Relaxed structures: Se5S

One point defect at a time was put into Se5S: Se-on-S antisite; S-on-Se antisite (site 2 of 3); Se vacancy (site 3 of 3). The perfect cell has 36 atoms. Its lattice was held, and the atoms relaxed.

A neutral Se-on-S antisite in Se5S (C2), 36-atom cell, relaxed in PBE+D3(BJ) (VASP):
36
Lattice="-1.8 6.2165 -5.8697 1.8 6.2165 5.8697 12.1498 0 0.7117" pbc="T T T"
Se 0.284 6.704 -3.122
Se 2.142 5.169 -2.764
Se 2.136 9.303 -2.772
Se 6.354 4.623 -2.742
Se 6.379 8.764 -2.745
Se 4.006 6.707 -2.403
Se 8.233 7.224 -2.4
Se 10.073 4.632 -2.048
Se 10.077 8.776 -2.043
Se 4.213 2.566 -0.001
S 0 3.313 0
Se 4.28 6.696 0.032
S 0 7.421 0
Se 4.268 10.835 0.014
S 0 11.559 0
Se 1.793 0.487 0.322
Se 1.795 4.661 0.335
Se 1.795 8.768 0.33
Se 10.357 0.487 0.39
Se 6.075 1.053 0.356
Se 10.354 4.661 0.376
S 6.075 5.343 0.356
Se 10.355 8.768 0.381
S 6.075 9.492 0.356
Se 7.937 2.566 0.712
Se 7.87 6.696 0.679
Se 7.882 10.835 0.697
Se 2.077 4.632 2.76
Se 2.073 8.776 2.755
Se 8.144 6.707 3.114
Se 3.916 7.224 3.112
Se 5.796 4.623 3.454
Se 10.008 5.169 3.476
Se 5.771 8.764 3.456
Se 10.014 9.303 3.484
Se 11.866 6.704 3.833

A neutral S-on-Se antisite (site 2 of 3) in Se5S (C2), 36-atom cell, relaxed in PBE+D3(BJ) (VASP):
36
Lattice="-1.8 6.2165 -5.8697 1.8 6.2165 5.8697 12.1498 0 0.7117" pbc="T T T"
S 0.362 6.608 -3.223
Se 6.35 4.633 -2.753
Se 2.083 5.178 -2.797
Se 2.124 9.306 -2.758
Se 6.356 8.756 -2.749
Se 8.213 3.099 -2.393
Se 3.974 6.7 -2.416
Se 8.225 7.231 -2.397
Se 10.067 4.62 -2.027
Se 10.082 8.766 -2.044
Se 4.274 2.58 0.03
Se 4.266 6.704 0.011
Se 4.284 10.835 0.006
S 0.025 11.563 0.014
Se 1.787 4.637 0.337
S 6.072 5.364 0.347
Se 1.785 8.754 0.339
Se 1.841 0.472 0.381
Se 10.373 0.477 0.392
S 6.066 1.222 0.355
Se 10.344 4.619 0.396
Se 10.357 8.773 0.37
S 6.084 9.496 0.354
Se 7.874 2.554 0.696
S 12.15 3.279 0.724
Se 7.875 6.705 0.686
S 12.143 7.416 0.706
Se 7.875 10.853 0.691
Se 2.078 4.64 2.758
Se 2.062 8.762 2.767
Se 8.153 6.697 3.115
Se 3.929 7.241 3.133
Se 5.788 4.61 3.453
Se 10.007 5.153 3.481
Se 5.777 8.798 3.475
Se 11.867 6.694 3.835

A neutral Se vacancy (site 3 of 3) in Se5S (C2), 36-atom cell, relaxed in PBE+D3(BJ) (VASP):
35
Lattice="-1.8 6.2165 -5.8697 1.8 6.2165 5.8697 12.1498 0 0.7117" pbc="T T T"
Se 0.419 6.632 -3.102
Se 6.349 8.774 -2.789
Se 2.137 9.184 -2.757
Se 6.289 4.705 -2.748
Se 8.212 3.211 -2.401
Se 3.856 6.632 -2.412
Se 8.212 7.247 -2.401
Se 10.135 4.705 -2.054
Se 10.075 8.774 -2.013
Se 4.262 6.703 -0.093
Se 4.284 2.558 -0.01
Se 4.269 10.812 0.031
S 0.009 11.543 0.013
S 6.075 1.208 0.337
Se 1.805 4.596 0.325
S 6.066 5.327 0.343
S 6.079 9.485 0.337
Se 1.813 0.486 0.449
Se 10.371 0.475 0.373
Se 10.362 4.641 0.378
Se 1.791 8.775 0.366
Se 10.347 8.771 0.403
Se 7.877 2.555 0.664
S 12.145 3.269 0.73
Se 7.854 6.691 0.694
S 12.15 7.424 0.731
Se 7.862 10.858 0.689
Se 2.109 4.579 2.717
Se 2.122 8.804 2.775
Se 8.149 6.717 3.108
Se 3.937 7.232 3.113
Se 5.766 4.579 3.508
Se 10.012 5.165 3.469
Se 5.753 8.804 3.451
Se 11.876 6.717 3.829
